Relaxed structures: BiSbTe3

One point defect at a time was put into BiSbTe3: Te-on-Bi antisite (site 1 of 2); Bi vacancy (site 2 of 2). The perfect cell has 40 atoms. Its lattice was held, and the atoms relaxed.

A neutral Te-on-Bi antisite (site 1 of 2) in BiSbTe3 (Pmc21), 40-atom cell, relaxed in PBE+D3(BJ) (VASP):
40
Lattice="8.5508 0 0 0 -12.1279 0 -4.2754 0 -12.5245" pbc="T T T"
Bi 0.007 -11.113 -12.49
Bi 4.268 -11.113 -12.49
Te -0.049 -4.7 -11.754
Te 4.324 -4.7 -11.754
Te -2.138 -9.681 -10.908
Te 2.138 -9.737 -10.84
Bi 2.138 -2.616 -10.635
Te -2.138 -2.364 -10.553
Te 0.027 -0.524 -9.776
Te 4.248 -0.524 -9.776
Te -2.138 -6.689 -9.007
Te 2.138 -6.658 -8.992
Sb 0.003 -8.575 -8.138
Sb 4.273 -8.575 -8.138
Te -0.008 -3.697 -7.932
Te 4.283 -3.697 -7.932
Te 2.138 -10.759 -7.044
Te -2.138 -10.745 -7.042
Sb -2.138 -5.113 -6.465
Sb 2.138 -5.09 -6.436
Bi -0.013 -1.019 -6.152
Bi 4.288 -1.019 -6.152
Te 0.008 -7.397 -5.529
Te 4.267 -7.397 -5.529
Te 2.138 -2.493 -4.615
Te 6.413 -2.53 -4.616
Bi 2.138 -9.601 -4.302
Bi 6.413 -9.58 -4.334
Te -0.011 -11.599 -3.462
Te 4.286 -11.599 -3.462
Te 2.138 -5.472 -2.7
Te 6.413 -5.479 -2.667
Sb 0.006 -3.562 -1.868
Sb 4.269 -3.562 -1.868
Te -0.033 -8.398 -1.628
Te 4.308 -8.398 -1.628
Te 2.138 -1.366 -0.823
Te 6.413 -1.42 -0.797
Sb 2.138 -7.071 -0.169
Sb 6.413 -6.926 -0.089

A neutral Bi vacancy (site 2 of 2) in BiSbTe3 (Pmc21), 40-atom cell, relaxed in PBE+D3(BJ) (VASP):
39
Lattice="8.5508 0 0 0 -12.1279 0 -4.2754 0 -12.5245" pbc="T T T"
Te 4.275 -4.723 -11.814
Te 0 -4.646 -11.741
Te -2.184 -10.006 -10.868
Te 2.184 -10.006 -10.868
Bi -2.154 -2.404 -10.592
Bi 2.154 -2.404 -10.592
Te 4.275 -0.381 -9.892
Te 0 -0.377 -9.742
Te -2.145 -6.715 -9.113
Te 2.145 -6.715 -9.113
Sb 0 -8.62 -8.317
Sb 4.275 -8.602 -8.146
Te 4.275 -3.674 -8.027
Te 0 -3.581 -7.957
Te -2.114 -10.691 -7.023
Te 2.114 -10.691 -7.023
Sb -2.118 -5.104 -6.587
Sb 2.118 -5.104 -6.587
Bi 4.275 -0.982 -6.335
Bi 0 -0.951 -5.923
Te 0 -7.341 -5.674
Te 4.275 -7.326 -5.588
Te 2.215 -2.513 -4.643
Te 6.336 -2.513 -4.643
Bi 2.156 -9.509 -4.317
Bi 6.395 -9.509 -4.317
Te 4.275 -11.569 -3.593
Te 0 -11.415 -3.314
Te 2.126 -5.586 -2.693
Te 6.424 -5.586 -2.693
Sb 0 -3.667 -1.969
Sb 4.275 -3.369 -1.792
Te 4.275 -8.442 -1.629
Te 2.115 -1.465 -0.863
Te 6.436 -1.465 -0.863
Te 0 -8.938 -0.36
Bi 4.275 -11.13 -0.106
Sb 2.189 -6.854 -0.11
Sb 6.362 -6.854 -0.11
